Relaxed structures: BaLiBi

Shear strain was applied to BaLiBi between [0001] and [1-100]. The strain is the decrease of the right angle between them, in hundredths of a radian. Only the atoms relaxed in the strained cells.

BaLiBi (P63/mmc), relaxed in HSE06 (VASP):
{"group": "P6_3/mmc", "cell": {"a": 4.993, "c": 9.242}, "sites": [["Ba", "2a", 0, 0, 0], ["Bi", "2c", "1/3", "2/3", 0.25], ["Li", "2d", "1/3", "2/3", 0.75]]}

BaLiBi (P63/mmc), relaxed in PBEsol (GPAW):
{"group": "P6_3/mmc", "cell": {"a": 4.986, "c": 9.027}, "sites": [["Ba", "2a", 0, 0, 0], ["Bi", "2c", "1/3", "2/3", 0.25], ["Li", "2d", "1/3", "2/3", 0.75]]}

BaLiBi (P63/mmc), +1.8% shear strain between [0001] and [1-100], relaxed in HSE06 (VASP):
{"group": "C2/m", "cell": {"a": 8.651, "b": 4.994, "c": 9.232, "beta": 91.03}, "sites": [["Ba", "2a", 0, 0, 0], ["Ba", "2c", 0, 0, 0.5], ["Bi", "4i", 0.1666, 0.5, 0.25], ["Li", "4i", 0.1666, 0.5, 0.75]]}

BaLiBi (P63/mmc), +1.8% shear strain between [0001] and [1-100], relaxed in PBEsol (GPAW):
{"group": "C2/m", "cell": {"a": 8.636, "b": 4.986, "c": 9.028, "beta": 91.03}, "sites": [["Ba", "2a", 0, 0, 0], ["Ba", "2c", 0, 0, 0.5], ["Bi", "4i", 0.1666, 0.5, 0.25], ["Li", "4i", 0.1667, 0.5, 0.75]]}

BaLiBi (P63/mmc), +1.8% shear strain between [0001] and [1-100], relaxed in r2SCAN (VASP):
{"group": "C2/m", "cell": {"a": 8.673, "b": 5.007, "c": 9.264, "beta": 91.03}, "sites": [["Ba", "2a", 0, 0, 0], ["Ba", "2c", 0, 0, 0.5], ["Bi", "4i", 0.1667, 0.5, 0.25], ["Li", "4i", 0.1665, 0.5, 0.7499]]}

BaLiBi (P63/mmc), +3.6% shear strain between [0001] and [1-100], relaxed in HSE06 (VASP):
{"group": "C2/m", "cell": {"a": 8.652, "b": 4.994, "c": 9.233, "beta": 92.06}, "sites": [["Ba", "2a", 0, 0, 0], ["Ba", "2c", 0, 0, 0.5], ["Bi", "4i", 0.1664, 0.5, 0.2501], ["Li", "4i", 0.1666, 0.5, 0.7494]]}

BaLiBi (P63/mmc), +3.6% shear strain between [0001] and [1-100], relaxed in PBEsol (GPAW):
{"group": "C2/m", "cell": {"a": 8.637, "b": 4.986, "c": 9.029, "beta": 92.06}, "sites": [["Ba", "2a", 0, 0, 0], ["Ba", "2c", 0, 0, 0.5], ["Bi", "4i", 0.1663, 0.5, 0.25], ["Li", "4i", 0.1668, 0.5, 0.7499]]}

BaLiBi (P63/mmc), +3.6% shear strain between [0001] and [1-100], relaxed in r2SCAN (VASP):
{"group": "C2/m", "cell": {"a": 8.674, "b": 5.007, "c": 9.265, "beta": 92.06}, "sites": [["Ba", "2a", 0, 0, 0], ["Ba", "2c", 0, 0, 0.5], ["Bi", "4i", 0.1664, 0.5, 0.25], ["Li", "4i", 0.1667, 0.5, 0.7502]]}

BaLiBi (P63/mmc), +5.4% shear strain between [0001] and [1-100], relaxed in HSE06 (VASP):
{"group": "C2/m", "cell": {"a": 8.654, "b": 4.994, "c": 9.235, "beta": 93.09}, "sites": [["Ba", "2a", 0, 0, 0], ["Ba", "2c", 0, 0, 0.5], ["Bi", "4i", 0.1658, 0.5, 0.2502], ["Li", "4i", 0.1669, 0.5, 0.7494]]}

BaLiBi (P63/mmc), +5.4% shear strain between [0001] and [1-100], relaxed in PBEsol (GPAW):
{"group": "C2/m", "cell": {"a": 8.639, "b": 4.986, "c": 9.031, "beta": 93.09}, "sites": [["Ba", "2a", 0, 0, 0], ["Ba", "2c", 0, 0, 0.5], ["Bi", "4i", 0.1657, 0.5, 0.2501], ["Li", "4i", 0.1671, 0.5, 0.7497]]}

BaLiBi (P63/mmc), +5.4% shear strain between [0001] and [1-100], relaxed in r2SCAN (VASP):
{"group": "C2/m", "cell": {"a": 8.676, "b": 5.007, "c": 9.267, "beta": 93.09}, "sites": [["Ba", "2a", 0, 0, 0], ["Ba", "2c", 0, 0, 0.5], ["Bi", "4i", 0.1658, 0.5, 0.2501], ["Li", "4i", 0.167, 0.5, 0.7499]]}
